Ag4TiSe2S2 (Fmm2)

This crystal was built from Ag4TiS4 (I-42m; itself made from Cu4TiS4 by substitution) by making a 1 + 1 superlattice of S and Se (001) planes (on the ordered crystal's own axes).

The geometry is from PBEsol (VASP, 450 eV cutoff) under symmetry constraints. Single-point runs followed with the hybrid r2SCANh (VASP). Values from the machine-learned potential PET-MAD-S 1.6 follow a separate relaxation.

Computing times, on virtual CPUs of a shared server
Method | k-points | One run
PBEsol (VASP) | 4×4×4 | not given
r2SCAN (GPAW) | 4×4×4 | 3.1 min on 6 CPUs
r2SCANh (VASP) | 3×3×3 | not given
PET-MAD-S 1.6 | n/a | under 1 s on 1 CPU
One run is the wall time to compute the 9-atom cell from scratch, at fixed geometry with those k-points, plus any analysis of its bands, orbitals and charges, which differs between methods.

The r2SCANh k-mesh misses a band edge, which was reached by a step of 0.29 eV along the PBEsol bands. The formation energy's elemental references include the S8 molecule.

The crystal is orthorhombic (Fmm2). Its primitive cell in JSON:
{"lattice_angstrom": [[5.9838, -0.0844, 0.0], [-0.0844, 5.9838, 0.0], [-3.0341, 3.0341, 5.6209]], "species": ["Se", "Se", "S", "S", "Ti", "Ag", "Ag", "Ag", "Ag"], "fractional": [[0.895, 0.105, 0.2521], [0.3571, 0.6429, 0.2521], [0.1062, 0.3483, 0.7578], [0.6517, 0.8938, 0.7578], [0.9989, 0.0011, 0.9978], [0.9891, 0.5109, 0.9783], [0.4891, 0.0109, 0.9783], [0.278, 0.722, 0.556], [0.7349, 0.2651, 0.4698]]}

At 0 K, PET-MAD-S 1.6 finds no imaginary vibration in a supercell of 72 atoms.

Property | Method and value
Band gap (eV) | PBEsol gives 1.04, r2SCANh gives 2.06
Formation energy (eV/atom) | PBEsol gives −0.426, PET-MAD-S 1.6 gives −0.530
Volume per atom (Å³) | PBEsol gives 22.36, PET-MAD-S 1.6 gives 23.52
Bulk modulus (GPa) | PET-MAD-S 1.6 gives 45

In PBEsol the gap is indirect; the valence edge is mainly Ag d and Se p; the conduction edge is mainly Ag s, S s and Se s.